Relaxed structures: HfTiPt2Se8

Sheets with different numbers of (100) layers were taken from layered HfTiPt2Se8, stacked as in the bulk. Indices refer to the conventional cell of the ordered crystal (C2). Each sheet stands free in vacuum, and its atoms and in-plane lattice relaxed.

A sheet of HfTiPt2Se8 (C2), 1 layer, relaxed in rVV10 (doubtful: the cells may differ in a second way, such as a distortion that only some of them made, so their differences needn't come from the stated change):
12
Lattice="7.1631 -0.0099 0 -0.0089 6.421 0 0 0 16.3107" pbc="T T F"
Se 5.351 1.195 6.533
Se 7.102 4.307 6.518
Se 1.892 1.011 6.668
Se 3.529 4.185 6.75
Pt 1.661 3.137 8.138
Pt 3.692 6.358 8.13
Hf 7.009 0.132 8.201
Ti 5.568 3.355 8.177
Se 3.555 2.101 9.481
Se 1.876 5.267 9.565
Se 5.343 5.244 9.834
Se 7.09 2.16 9.871

A sheet of HfTiPt2Se8 (C2), 2 layers, relaxed in rVV10 (doubtful: the cells may differ in a second way, such as a distortion that only some of them made, so their differences needn't come from the stated change):
24
Lattice="7.184 -0.0003 0 -0.0003 6.4341 0 0 0 22.4123" pbc="T T F"
Se 5.35 1.189 6.511
Se 7.135 4.299 6.5
Se 1.905 1.008 6.661
Se 3.544 4.191 6.749
Pt 1.673 3.135 8.133
Pt 3.709 6.363 8.129
Hf 7.025 0.115 8.154
Ti 5.591 3.345 8.162
Se 3.574 2.097 9.479
Se 1.876 5.272 9.555
Se 7.099 2.146 9.832
Se 5.391 5.251 9.807
Se 1.801 0.944 12.605
Se 3.508 4.049 12.581
Se 5.469 0.924 12.858
Se 7.167 4.098 12.934
Ti 2 2.849 14.25
Pt 5.266 3.061 14.28
Hf 3.434 6.081 14.259
Pt 0.118 6.267 14.284
Se 7.137 2.005 15.663
Se 5.498 5.188 15.752
Se 3.544 1.897 15.913
Se 1.759 5.006 15.901
